Relaxed structures: TlAlSb2

Shear strain was applied to TlAlSb2 between [100] and [001]. The strain is the decrease of the right angle between them, in hundredths of a radian. Indices refer to the conventional cell of the ordered crystal (P-4m2). On the cubic axes of the simpler crystal in which Al and Tl aren't told apart, [001] is of the type <100> and [100] is of the type <110>. Only the atoms relaxed in the strained cells.

TlAlSb2 (P-4m2), +1.5% shear strain between [100] and [001], relaxed in PBEsol (VASP):
{"group": "Pm", "cell": {"a": 4.521, "b": 4.521, "c": 6.417, "beta": 90.86}, "sites": [["Al", "1a", 0.9985, 0, 0], ["Sb", "1a", 0.5016, 0, 0.2283], ["Sb", "1b", 0.0019, 0.5, 0.7717], ["Tl", "1b", 0.498, 0.5, 0.5]]}

TlAlSb2 (P-4m2), +3% shear strain between [100] and [001], relaxed in PBEsol (VASP):
{"group": "Pm", "cell": {"a": 4.521, "b": 4.521, "c": 6.418, "beta": 91.72}, "sites": [["Al", "1a", 0.9971, 0, 0], ["Sb", "1a", 0.5034, 0, 0.2283], ["Sb", "1b", 0.0037, 0.5, 0.7717], ["Tl", "1b", 0.4958, 0.5, 0.5]]}

TlAlSb2 (P-4m2), +4.5% shear strain between [100] and [001], relaxed in PBEsol (VASP):
{"group": "Pm", "cell": {"a": 4.522, "b": 4.521, "c": 6.419, "beta": 92.58}, "sites": [["Al", "1a", 0.9963, 0, 0.9998], ["Sb", "1a", 0.5058, 0, 0.2285], ["Sb", "1b", 0.005, 0.5, 0.7719], ["Tl", "1b", 0.4929, 0.5, 0.4999]]}
